Relaxed structures: ZrTe2

In ZrTe2, one Zr atom in 9 was replaced by Rh or Er. All runs used one cell of 27 atoms, in which the atoms and the lattice relaxed.

Rh substituting for Zr in ZrTe2 (P-3m1), 1 in 9, relaxed in r2SCAN+D3(BJ) (VASP):
{"group": "R-3m", "cell": {"a": 11.842, "c": 20.134}, "sites": [["Rh", "3a", 0, 0, 0], ["Te", "18h", 0.1045, 0.209, 0.9147], ["Te", "18h", 0.1103, 0.5551, 0.912], ["Te", "18h", 0.1107, 0.5553, 0.2447], ["Zr", "6c", 0, 0, 0.3326], ["Zr", "18f", 0, 0.3293, 0]]}

Rh substituting for Zr in ZrTe2 (P-3m1), 1 in 9, relaxed in rev-vdW-DF2 (VASP):
{"group": "R-3m", "cell": {"a": 11.702, "c": 20.045}, "sites": [["Rh", "3a", 0, 0, 0], ["Te", "18h", 0.1049, 0.2097, 0.9122], ["Te", "18h", 0.1104, 0.5552, 0.2423], ["Te", "18h", 0.1105, 0.5552, 0.91], ["Zr", "6c", 0, 0, 0.3331], ["Zr", "18f", 0, 0.3294, 0]]}
